Relaxed structures: SrBeAsH

Films of SrBeAsH with (11-20) faces were cut to different thicknesses. Each has the bulk's composition, and bare surfaces. Indices refer to the conventional cell of the ordered crystal (P3m1). The in-plane lattice was held at the bulk's, and all atoms relaxed.

SrBeAsH (P3m1), relaxed in HSE06:
{"group": "P3m1", "cell": {"a": 3.989, "c": 4.711}, "sites": [["As", "1c", "2/3", "1/3", 0.4665], ["Be", "1a", 0, 0, 0.5678], ["H", "1a", 0, 0, 0.8781], ["Sr", "1b", "1/3", "2/3", 0.9996]]}

SrBeAsH (P3m1), relaxed in r2SCAN+D3(BJ):
{"group": "P3m1", "cell": {"a": 3.975, "c": 4.676}, "sites": [["As", "1c", "2/3", "1/3", 0.4663], ["Be", "1a", 0, 0, 0.5672], ["H", "1a", 0, 0, 0.8783], ["Sr", "1b", "1/3", "2/3", 0]]}

The (11-20) surface of SrBeAsH (P3m1), 4.0 Å film, relaxed in HSE06:
8
Lattice="4.7108 0 0 0 6.9096 0 0 0 14.9826" pbc="T T F"
H 1.068 5.453 5.506
Sr 4.572 3.445 6.367
Be 1.91 5.966 6.54
As 2.287 1.259 6.687
As 2.287 4.714 8.296
Be 1.91 2.511 8.443
Sr 4.572 6.9 8.615
H 1.068 1.998 9.477

The (11-20) surface of SrBeAsH (P3m1), 4.0 Å film, relaxed in PBEsol:
8
Lattice="4.6276 0 0 0 6.8678 0 0 0 14.9826" pbc="T T F"
H 1.049 5.409 5.497
Sr 4.483 3.434 6.377
Be 1.887 5.929 6.539
As 2.244 1.253 6.683
As 2.244 4.687 8.3
Be 1.887 2.495 8.443
Sr 4.483 0 8.606
H 1.049 1.975 9.486

The (11-20) surface of SrBeAsH (P3m1), 4.0 Å film, relaxed in r2SCAN:
8
Lattice="4.7211 0 0 0 6.9255 0 0 0 14.9826" pbc="T T F"
H 1.06 5.471 5.523
Sr 4.58 3.445 6.371
Be 1.92 5.985 6.544
As 2.298 1.259 6.689
As 2.298 4.721 8.294
Be 1.92 2.522 8.439
Sr 4.58 6.908 8.611
H 1.06 2.008 9.459

The (11-20) surface of SrBeAsH (P3m1), 4.0 Å film, relaxed in r2SCAN+D3(BJ):
8
Lattice="4.6778 0 0 0 6.8828 0 0 0 14.9826" pbc="T T F"
H 1.105 5.41 5.473
Sr 4.519 3.436 6.339
Be 1.896 5.951 6.533
As 2.248 1.263 6.682
As 2.248 4.705 8.301
Be 1.896 2.509 8.45
Sr 4.519 6.877 8.644
H 1.105 1.969 9.509

The (11-20) surface of SrBeAsH (P3m1), 5.9 Å film, relaxed in HSE06:
12
Lattice="4.7108 0 0 0 6.9096 0 0 0 16.9651" pbc="T T F"
H 1.301 5.25 5.649
Sr 4.633 3.329 6.357
As 2.252 1.266 6.472
Be 1.988 6.006 6.632
Sr 4.409 0.215 8.483
Be 1.922 2.331 8.483
H 0.418 2.494 8.483
As 2.413 4.716 8.483
Be 1.988 6.006 10.333
As 2.252 1.266 10.494
Sr 4.633 3.329 10.608
H 1.301 5.25 11.316

The (11-20) surface of SrBeAsH (P3m1), 5.9 Å film, relaxed in PBEsol:
12
Lattice="4.6276 0 0 0 6.8678 0 0 0 16.9651" pbc="T T F"
H 1.323 5.185 5.62
Sr 4.524 3.334 6.376
As 2.197 1.263 6.478
Be 1.963 5.964 6.629
Sr 4.335 0.213 8.483
Be 1.899 2.331 8.483
H 0.383 2.486 8.483
As 2.358 4.687 8.483
Be 1.963 5.964 10.336
As 2.197 1.263 10.487
Sr 4.524 3.334 10.589
H 1.323 5.185 11.345

The (11-20) surface of SrBeAsH (P3m1), 5.9 Å film, relaxed in r2SCAN:
12
Lattice="4.7211 0 0 0 6.9255 0 0 0 16.9651" pbc="T T F"
H 1.294 5.265 5.652
Sr 4.639 3.337 6.358
As 2.26 1.267 6.473
Be 1.993 6.023 6.626
Sr 4.422 0.209 8.483
Be 1.928 2.336 8.483
H 0.428 2.494 8.483
As 2.423 4.73 8.483
Be 1.993 6.023 10.339
As 2.26 1.267 10.492
Sr 4.639 3.337 10.607
H 1.294 5.265 11.313

The (11-20) surface of SrBeAsH (P3m1), 5.9 Å film, relaxed in r2SCAN+D3(BJ):
12
Lattice="4.6778 0 0 0 6.8828 0 0 0 16.9651" pbc="T T F"
H 1.356 5.194 5.613
Sr 4.569 3.334 6.349
As 2.218 1.262 6.473
Be 1.983 5.979 6.613
Sr 4.383 0.215 8.483
Be 1.893 2.336 8.483
H 0.397 2.497 8.483
As 2.378 4.71 8.483
Be 1.983 5.979 10.352
As 2.218 1.262 10.493
Sr 4.569 3.334 10.616
H 1.356 5.194 11.352

The (11-20) surface of SrBeAsH (P3m1), 7.9 Å film, relaxed in HSE06:
16
Lattice="4.7108 0 0 0 6.9096 0 0 0 18.9477" pbc="T T F"
H 1.426 5.206 5.49
Sr 4.685 3.308 6.342
As 2.29 1.229 6.524
Be 2.01 5.956 6.546
As 2.361 4.706 8.385
Sr 4.509 0.15 8.488
H 0.453 2.424 8.515
Be 1.94 2.357 8.493
H 0.453 5.879 10.433
Sr 4.509 3.604 10.46
Be 1.94 5.811 10.454
As 2.361 1.251 10.562
Be 2.01 2.501 12.402
As 2.29 4.684 12.424
Sr 4.685 6.763 12.605
H 1.426 1.751 13.458

The (11-20) surface of SrBeAsH (P3m1), 7.9 Å film, relaxed in PBEsol:
16
Lattice="4.6276 0 0 0 6.8678 0 0 0 18.9477" pbc="T T F"
H 1.519 5.108 5.468
Sr 4.56 3.32 6.356
As 2.223 1.225 6.524
Be 1.997 5.913 6.552
As 2.289 4.687 8.404
Sr 4.426 0.155 8.497
H 0.405 2.422 8.503
Be 1.905 2.351 8.489
H 0.405 5.856 10.445
As 2.289 1.253 10.544
Sr 4.426 3.589 10.45
Be 1.905 5.785 10.459
Be 1.997 2.479 12.396
As 2.223 4.659 12.423
Sr 4.56 6.754 12.591
H 1.519 1.674 13.479

The (11-20) surface of SrBeAsH (P3m1), 7.9 Å film, relaxed in r2SCAN:
16
Lattice="4.7211 0 0 0 6.9255 0 0 0 18.9477" pbc="T T F"
H 1.423 5.22 5.49
Sr 4.688 3.316 6.337
As 2.294 1.229 6.521
Be 2.016 5.973 6.541
As 2.371 4.718 8.382
Sr 4.517 0.148 8.489
H 0.462 2.428 8.511
Be 1.944 2.362 8.487
H 0.462 5.891 10.436
Sr 4.517 3.611 10.459
Be 1.944 5.825 10.461
As 2.371 1.255 10.565
Be 2.016 2.51 12.407
As 2.294 4.692 12.427
Sr 4.688 6.779 12.61
H 1.423 1.757 13.458

The (11-20) surface of SrBeAsH (P3m1), 7.9 Å film, relaxed in r2SCAN+D3(BJ):
16
Lattice="4.6778 0 0 0 6.8828 0 0 0 18.9477" pbc="T T F"
H 1.496 5.148 5.469
Sr 4.619 3.311 6.329
As 2.26 1.223 6.518
Be 2.011 5.93 6.539
As 2.328 4.697 8.392
Sr 4.474 0.15 8.496
H 0.434 2.422 8.5
Be 1.913 2.356 8.482
H 0.434 5.863 10.448
Sr 4.474 3.591 10.452
Be 1.913 5.797 10.466
As 2.328 1.256 10.556
Be 2.011 2.488 12.409
As 2.26 4.664 12.429
Sr 4.619 6.753 12.618
H 1.496 1.707 13.478

The (11-20) surface of SrBeAsH (P3m1), 9.9 Å film, relaxed in HSE06:
20
Lattice="4.7108 0 0 0 6.9096 0 0 0 20.9302" pbc="T T F"
H 1.57 5.125 5.502
Sr 4.684 3.293 6.309
As 2.299 1.206 6.486
Be 2.061 5.929 6.568
As 2.375 4.693 8.426
Sr 4.537 0.132 8.47
Be 1.93 2.338 8.452
H 0.442 2.427 8.452
As 2.371 1.259 10.465
Sr 4.58 3.547 10.465
H 0.484 5.836 10.465
Be 1.952 5.864 10.465
Sr 4.537 0.132 12.46
Be 1.93 2.338 12.478
H 0.442 2.427 12.479
As 2.375 4.693 12.504
As 2.299 1.206 14.444
Be 2.061 5.929 14.362
Sr 4.684 3.293 14.621
H 1.57 5.125 15.428

The (11-20) surface of SrBeAsH (P3m1), 9.9 Å film, relaxed in PBEsol:
20
Lattice="4.6276 0 0 0 6.8678 0 0 0 20.9302" pbc="T T F"
H 1.751 5 5.491
Sr 4.542 3.318 6.327
As 2.225 1.202 6.493
Be 2.068 5.881 6.579
H 0.386 2.428 8.447
As 2.295 4.673 8.447
Sr 4.453 0.141 8.484
Be 1.885 2.337 8.454
As 2.296 1.26 10.465
Sr 4.476 3.529 10.465
H 0.425 5.81 10.465
Be 1.907 5.829 10.465
Sr 4.453 0.141 12.446
Be 1.885 2.337 12.476
H 0.386 2.428 12.483
As 2.295 4.673 12.483
As 2.225 1.202 14.437
Be 2.068 5.881 14.351
Sr 4.542 3.318 14.603
H 1.751 5 15.44

The (11-20) surface of SrBeAsH (P3m1), 9.9 Å film, relaxed in r2SCAN:
20
Lattice="4.7211 0 0 0 6.9255 0 0 0 20.9302" pbc="T T F"
H 1.57 5.136 5.496
Sr 4.685 3.302 6.303
As 2.301 1.206 6.481
Be 2.067 5.945 6.559
Be 1.934 2.343 8.446
H 0.45 2.431 8.448
As 2.384 4.705 8.42
Sr 4.545 0.131 8.467
As 2.379 1.262 10.465
Sr 4.588 3.557 10.465
H 0.492 5.85 10.465
Be 1.956 5.879 10.465
Sr 4.545 0.131 12.463
Be 1.934 2.343 12.484
H 0.45 2.431 12.482
As 2.384 4.705 12.51
As 2.301 1.206 14.449
Be 2.067 5.945 14.372
Sr 4.685 3.302 14.627
H 1.57 5.136 15.434

The (11-20) surface of SrBeAsH (P3m1), 9.9 Å film, relaxed in r2SCAN+D3(BJ):
20
Lattice="4.6778 0 0 0 6.8828 0 0 0 20.9302" pbc="T T F"
H 1.649 5.065 5.488
Sr 4.616 3.3 6.304
As 2.268 1.199 6.487
Be 2.066 5.901 6.563
Be 1.905 2.337 8.449
H 0.426 2.425 8.446
As 2.348 4.681 8.431
Sr 4.504 0.132 8.477
As 2.342 1.259 10.465
Sr 4.536 3.535 10.465
H 0.468 5.817 10.465
Be 1.929 5.844 10.465
Sr 4.504 0.132 12.453
Be 1.905 2.337 12.482
H 0.426 2.425 12.484
As 2.348 4.681 12.499
As 2.268 1.199 14.444
Be 2.066 5.901 14.367
Sr 4.616 3.3 14.626
H 1.649 5.065 15.442
